Relaxed structures: NiAg2Al4

Films of NiAg2Al4 with (100) faces were cut to different thicknesses. Each has the bulk's composition, and bare surfaces. The in-plane lattice was held at the bulk's, and all atoms relaxed.

The (100) surface of NiAg2Al4 (I4mm), 4.3 Å film, relaxed in PBEsol:
21
Lattice="26.2917 0 0 0 2.8231 0 0 0 15.8352" pbc="T T F"
Al 2.034 1.412 6.526
Al 9.441 1.412 6.531
Al 13.704 1.412 6.519
Ni 17.08 1.412 6.533
Ag 20.312 1.412 6.507
Ag 24.26 1.412 6.52
Al 5.206 1.412 6.552
Ni 3.601 0 7.918
Ag 7.323 0 7.918
Ag 11.56 0 7.918
Al 15.696 0 7.918
Al 18.427 0 7.918
Al 22.287 0 7.918
Al 26.239 0 7.918
Al 2.034 1.412 9.309
Al 5.206 1.412 9.283
Al 9.441 1.412 9.304
Al 13.704 1.412 9.316
Ni 17.08 1.412 9.303
Ag 20.312 1.412 9.328
Ag 24.26 1.412 9.315

The (100) surface of NiAg2Al4 (I4mm), 5.7 Å film, relaxed in PBEsol (doubtful: the cells may differ in a second way, such as a distortion that only some of them made, so their differences needn't come from the stated change):
28
Lattice="26.2917 0 0 0 2.8231 0 0 0 17.2528" pbc="T T F"
Al 2.136 1.412 6
Al 5.622 1.412 6.3
Al 14.27 1.412 6.457
Ag 19.54 1.412 6.61
Ag 12.115 0 7.104
Al 21.706 0 7.142
Ni 16.611 1.412 7.056
Ni 3.824 0 7.217
Ag 24.015 1.412 7.384
Al 0.042 0 7.572
Al 9.892 1.412 7.567
Ag 7.553 0 7.657
Al 18.145 0 8.295
Al 15.427 0 8.576
Al 2.281 1.412 8.676
Al 4.999 1.412 8.958
Ag 20.699 1.412 9.596
Al 23.037 0 9.686
Al 13.188 1.412 9.681
Ag 10.869 0 9.869
Ni 16.97 1.412 10.035
Al 8.56 1.412 10.111
Ag 25.261 1.412 10.149
Ni 3.465 0 10.197
Ag 6.394 0 10.643
Al 1.124 0 10.796
Al 18.768 0 10.952
Al 15.282 0 11.253

The (100) surface of NiAg2Al4 (I4mm), 7.1 Å film, relaxed in PBEsol (doubtful: the cells may differ in a second way, such as a distortion that only some of them made, so their differences needn't come from the stated change):
35
Lattice="26.2917 0 0 0 2.8231 0 0 0 18.6703" pbc="T T F"
Al 13.852 1.412 6.064
Ni 16.253 1.412 6.446
Ag 20.055 1.412 6.496
Al 5.662 1.412 6.567
Al 9.612 1.412 6.571
Al 2.491 1.412 6.653
Al 22.215 0 6.992
Ag 11.805 0 7.343
Al 17.983 0 7.45
Ag 24.475 1.412 7.6
Ag 7.661 0 7.825
Al 0.421 0 7.885
Ni 4.121 0 7.861
Al 15.298 0 8.036
Al 2.629 1.412 9.335
Al 5.62 1.412 9.335
Al 9.868 1.412 9.335
Al 13.135 1.412 9.335
Ni 16.93 1.412 9.335
Ag 19.56 1.412 9.335
Ag 22.264 1.412 9.335
Al 15.298 0 10.635
Al 0.421 0 10.785
Ni 4.121 0 10.81
Ag 7.661 0 10.846
Ag 24.475 1.412 11.07
Al 17.983 0 11.22
Ag 11.805 0 11.327
Al 22.215 0 11.678
Al 2.491 1.412 12.017
Al 5.662 1.412 12.103
Al 9.612 1.412 12.099
Ni 16.253 1.412 12.224
Ag 20.055 1.412 12.175
Al 13.852 1.412 12.606
